Relaxed structures: Y8P3S4

One point defect at a time was put into Y8P3S4: P vacancy (site 2 of 2); S vacancy (site 3 of 3); Y vacancy (next to 2 P and 3 S). The perfect cell has 30 atoms. Its lattice was held, and the atoms relaxed.

Y8P3S4 (C2/m), relaxed in r2SCAN:
{"group": "C2/m", "cell": {"a": 11.109, "b": 11.132, "c": 7.86, "beta": 134.84}, "sites": [["P", "2a", 0, 0, 0], ["P", "4f", 0.25, 0.25, 0.5], ["S", "2b", 0, 0.5, 0], ["S", "2d", 0, 0.5, 0.5], ["S", "4e", 0.25, 0.25, 0], ["Y", "4g", 0, 0.2471, 0], ["Y", "4h", 0, 0.2515, 0.5], ["Y", "4i", 0.2485, 0, 0.4964], ["Y", "4i", 0.2491, 0.5, 0.9938]]}

Y8P3S4 (C2/m), relaxed in PBEsol:
{"group": "C2/m", "cell": {"a": 10.976, "b": 10.994, "c": 7.768, "beta": 134.88}, "sites": [["P", "2a", 0, 0, 0], ["P", "4f", 0.25, 0.25, 0.5], ["S", "2b", 0, 0.5, 0], ["S", "2d", 0, 0.5, 0.5], ["S", "4e", 0.25, 0.25, 0], ["Y", "4g", 0, 0.2479, 0], ["Y", "4h", 0, 0.2521, 0.5], ["Y", "4i", 0.2478, 0.5, 0.9925], ["Y", "4i", 0.2499, 0.5, 0.5024]]}

A neutral P vacancy (site 2 of 2) in Y8P3S4 (C2/m), 30-atom cell, relaxed in r2SCAN:
29
Lattice="-0.0083 -5.5662 -5.5741 -0.0083 5.5662 -5.5741 11.1087 0 0.0077" pbc="T T T"
Y 2.711 0.003 -11.114
Y 2.767 -2.755 -8.359
S 2.756 0.01 -8.359
Y 11.081 -0.04 -8.362
Y 8.292 2.779 -8.356
Y 5.522 -0.002 -8.338
S 2.764 -2.779 -5.559
Y 5.545 -2.75 -5.575
S 8.327 -2.789 -5.555
Y 11.098 -2.805 -5.604
S -0.008 0 -5.574
Y 2.768 0.004 -5.603
P 5.546 0 -5.57
S 2.765 2.789 -5.585
Y 5.547 2.75 -5.566
S 8.329 2.779 -5.582
Y 8.324 -0.004 -5.538
Y -0.006 2.805 -5.536
Y 2.8 -2.779 -2.785
P 5.55 -2.783 -2.783
Y 0.011 0.04 -2.778
Y 5.57 0.002 -2.803
S 8.336 -0.01 -2.782
P -0.004 2.783 -2.787
P 5.55 2.783 -2.783
Y 8.325 2.755 -2.781
P 0 0 0
S 5.554 0 0.004
Y 8.381 -0.003 -0.027

A neutral P vacancy (site 2 of 2) in Y8P3S4 (C2/m), 30-atom cell, relaxed in PBEsol:
29
Lattice="-0.0055 -5.4972 -5.5039 -0.0055 5.4972 -5.5039 10.976 0 0.0022" pbc="T T T"
Y 2.695 0.005 -10.963
Y 2.74 -2.714 -8.255
S 2.729 0.01 -8.256
Y 10.964 -0.034 -8.257
Y 2.762 2.744 -8.256
Y 5.454 -0.001 -8.242
S 8.232 -2.756 -5.488
Y 10.969 -2.762 -5.542
S 2.732 -2.743 -5.49
Y 5.481 -2.725 -5.507
S -0.006 0 -5.504
Y 2.734 0.006 -5.547
P 5.482 0 -5.503
Y 8.231 -0.006 -5.458
Y 5.483 2.725 -5.498
S 8.233 2.743 -5.515
Y -0.004 2.762 -5.463
S 2.733 2.756 -5.517
P 5.485 -2.749 -2.751
Y 5.51 0.001 -2.763
P -0.003 2.749 -2.752
P 5.485 2.749 -2.751
Y 8.224 2.714 -2.75
Y 8.203 -2.744 -2.749
Y 0.001 0.034 -2.749
S 8.236 -0.01 -2.749
P 0 0 0
S 5.488 0 0.001
Y 8.27 -0.005 -0.043

A neutral S vacancy (site 3 of 3) in Y8P3S4 (C2/m), 30-atom cell, relaxed in r2SCAN:
29
Lattice="-0.0083 -5.5662 -5.5741 -0.0083 5.5662 -5.5741 11.1087 0 0.0077" pbc="T T T"
P -0.007 -2.78 -8.356
Y 0.015 0.003 -8.384
S 2.765 0 -8.359
P 5.534 -2.786 -8.35
Y 5.515 -0.003 -8.334
Y 2.767 2.782 -8.333
P 0.005 -5.556 -5.575
Y 5.548 -2.762 -5.569
S 8.323 -2.783 -5.568
Y 11.099 -2.804 -5.568
Y 2.775 0.028 -5.592
P 5.533 -0.01 -5.569
S 11.094 0.002 -5.569
S 2.769 2.783 -5.572
Y 5.553 2.75 -5.569
S 8.323 2.783 -5.568
Y 11.094 2.816 -5.568
Y 2.763 5.538 -5.552
S 5.552 5.564 -5.568
Y 8.295 0.005 -5.537
P 0.004 -2.78 -2.795
P 5.545 -2.786 -2.789
Y 8.329 -2.768 -2.776
Y 0.014 0.002 -2.769
Y 5.532 -0.002 -2.802
S 8.327 0 -2.781
Y 2.771 2.785 -2.812
Y 8.326 2.768 -2.786
Y 8.36 -0.005 -0.026

A neutral S vacancy (site 3 of 3) in Y8P3S4 (C2/m), 30-atom cell, relaxed in PBEsol:
29
Lattice="-0.0055 -5.4972 -5.5039 -0.0055 5.4972 -5.5039 10.976 0 0.0022" pbc="T T T"
S 5.48 0.001 -11.005
Y 0.028 0.002 -8.272
S 2.736 0 -8.255
P 5.47 -2.751 -8.245
P -0.001 -2.747 -8.249
Y 5.443 -0.002 -8.239
Y 2.738 2.743 -8.224
P 0.008 -5.487 -5.505
Y 10.947 -2.763 -5.503
Y 5.506 -2.734 -5.501
S 8.226 -2.749 -5.502
Y 2.74 0.031 -5.526
P 5.469 -0.01 -5.501
Y 8.207 0.007 -5.464
S 10.968 -0.001 -5.503
S 2.738 2.749 -5.503
Y 5.493 2.727 -5.501
S 8.226 2.749 -5.502
Y 10.96 2.771 -5.503
Y 2.737 5.466 -5.481
P 5.478 -2.751 -2.758
P 0.007 -2.746 -2.761
Y 5.484 -0.002 -2.763
S 8.229 0 -2.75
Y 8.228 2.727 -2.757
Y 2.739 2.754 -2.783
Y 8.231 -2.727 -2.743
Y -0.001 0.002 -2.74
Y 8.251 -0.007 -0.036

A neutral Y vacancy (next to 2 P and 3 S) in Y8P3S4 (C2/m), 30-atom cell, relaxed in r2SCAN:
29
Lattice="-0.0083 -5.5662 -5.5741 -0.0083 5.5662 -5.5741 11.1087 0 0.0077" pbc="T T T"
Y 2.734 -0.011 -11.104
Y 8.319 -2.776 -8.355
Y 0.014 -0.026 -8.381
S 2.765 0.069 -8.359
P 5.552 2.775 -8.355
Y 8.319 2.778 -8.355
P 11.087 2.775 -8.356
Y 5.516 -0.026 -8.337
Y 0.023 -2.813 -5.603
S 2.772 -2.81 -5.553
Y 5.52 -2.756 -5.594
S 8.325 -2.786 -5.564
S 0.005 -0.002 -5.572
Y 2.796 -0.011 -5.615
P 5.539 -0.003 -5.566
Y 0.018 2.81 -5.55
S 2.765 2.756 -5.591
S 8.322 2.78 -5.573
Y 8.303 -0.002 -5.517
Y 5.514 2.753 -5.542
Y 2.773 -2.725 -2.785
Y 0 0.02 -2.771
Y 5.546 0.02 -2.799
S 8.327 -0.008 -2.781
P 5.558 2.776 -2.781
P 11.097 2.776 -2.782
P 0.007 -0.003 -0.005
S 5.541 -0.002 0.002
Y 8.352 -0.002 -0.045

A neutral Y vacancy (next to 2 P and 3 S) in Y8P3S4 (C2/m), 30-atom cell, relaxed in PBEsol:
29
Lattice="-0.0055 -5.4972 -5.5039 -0.0055 5.4972 -5.5039 10.976 0 0.0022" pbc="T T T"
Y 2.713 -0.009 -10.964
Y 0.018 -0.022 -8.27
S 2.736 0.05 -8.255
P 5.486 2.742 -8.253
P 10.962 2.742 -8.255
Y 5.454 -0.022 -8.241
Y 0.024 -2.77 -5.526
S 2.741 -2.772 -5.501
Y 5.458 -2.73 -5.521
S 8.228 -2.749 -5.5
S 0.005 -0.002 -5.504
Y 2.758 -0.009 -5.547
P 5.477 -0.003 -5.499
Y 8.213 0 -5.454
S 2.736 2.725 -5.506
Y 5.453 2.727 -5.48
S 8.225 2.749 -5.505
Y 0.019 2.767 -5.485
S 5.472 5.495 -5.503
Y 2.741 -2.715 -2.751
Y 8.229 -2.735 -2.75
Y 5.494 0.02 -2.76
S 8.229 -0.003 -2.75
P 0.01 2.74 -2.754
Y 8.229 2.748 -2.75
Y 10.965 0.02 -2.74
P 5.473 2.74 -2.749
P 0.006 -0.003 -0.004
Y 8.246 0 -0.046
